Relaxed structures: NbN

Biaxial strain was applied to NbN in the (0001) plane. Positive strain is tensile. The atoms and the rest of the lattice relaxed, so that the only stress is the imposed one.

NbN (P-6m2), -1% biaxial strain in the (0001) plane, relaxed in PBEsol (VASP):
{"group": "P-6m2", "cell": {"a": 2.904, "c": 2.866}, "sites": [["N", "1a", 0, 0, 0], ["Nb", "1d", "1/3", "2/3", 0.5]]}

NbN (P-6m2), +1% biaxial strain in the (0001) plane, relaxed in PBEsol (VASP):
{"group": "P-6m2", "cell": {"a": 2.963, "c": 2.845}, "sites": [["N", "1a", 0, 0, 0], ["Nb", "1d", "1/3", "2/3", 0.5]]}

NbN (P-6m2), +2% biaxial strain in the (0001) plane, relaxed in PBEsol (VASP):
{"group": "P-6m2", "cell": {"a": 2.992, "c": 2.836}, "sites": [["N", "1a", 0, 0, 0], ["Nb", "1d", "1/3", "2/3", 0.5]]}

NbN (P-6m2), +2% biaxial strain in the (0001) plane, other dimensions held, relaxed in PBEsol (VASP):
{"group": "P-6m2", "cell": {"a": 2.992, "c": 2.855}, "sites": [["N", "1a", 0, 0, 0], ["Nb", "1d", "1/3", "2/3", 0.5]]}
